Relaxed structures: KSbS2

Films of KSbS2 with (001) faces were cut to different thicknesses. Each has the bulk's composition, and bare surfaces. Indices refer to the conventional cell of the ordered crystal (C2/c). The in-plane lattice was held at the bulk's, and all atoms relaxed.

KSbS2 (C2/c), relaxed in PBEsol (SIESTA):
{"group": "C2/c", "cell": {"a": 8.761, "b": 8.97, "c": 6.939, "beta": 121.79}, "sites": [["K", "4e", 0, 0.1416, 0.25], ["S", "8f", 0.2079, 0.4207, 0.2205], ["Sb", "4e", 0, 0.405, 0.75]]}

The (001) surface of KSbS2 (C2/c), 5.9 Å film, relaxed in PBEsol (SIESTA):
8
Lattice="6.2677 0.1094 0 -0.2586 6.2633 0 0 0 16.3167" pbc="T T F"
S 3.121 4.533 6.553
K -0.005 4.937 6.632
Sb 2.987 2.177 6.836
S 0.406 1.815 6.942
S 3.109 1.913 9.375
Sb 0.528 1.551 9.481
K 3.262 5.054 9.684
S 0.136 5.459 9.763

The (001) surface of KSbS2 (C2/c), 8.9 Å film, relaxed in PBEsol (SIESTA):
12
Lattice="6.2677 0.1094 0 -0.2586 6.2633 0 0 0 19.2841" pbc="T T F"
K 0.117 4.824 6.402
S 3.242 4.48 6.56
S 0.647 1.71 6.918
Sb 3.115 2.138 7.007
Sb 0.484 1.817 9.642
S 2.984 2.095 9.628
K 3.251 5.227 9.642
S 0.094 5.567 9.656
Sb 0.059 5.434 12.277
S 0.6 1.66 12.366
S 3.996 5.28 12.724
K 3.728 2.116 12.883

The (001) surface of KSbS2 (C2/c), 11.9 Å film, relaxed in PBEsol (SIESTA):
16
Lattice="6.2677 0.1094 0 -0.2586 6.2633 0 0 0 22.2515" pbc="T T F"
S 3.046 4.582 6.519
K -0.082 4.973 6.535
Sb 2.909 2.235 6.932
S 0.416 1.854 6.989
S 2.917 2.122 9.543
K 3.091 5.259 9.572
Sb 0.395 1.821 9.668
S -0.06 5.629 9.77
S 0.823 1.718 12.482
Sb 0.369 5.526 12.583
K 3.94 2.198 12.68
S 4.114 5.335 12.709
Sb 4.122 5.221 15.319
S 0.347 5.493 15.262
K 0.845 2.375 15.717
S 3.985 2.875 15.733
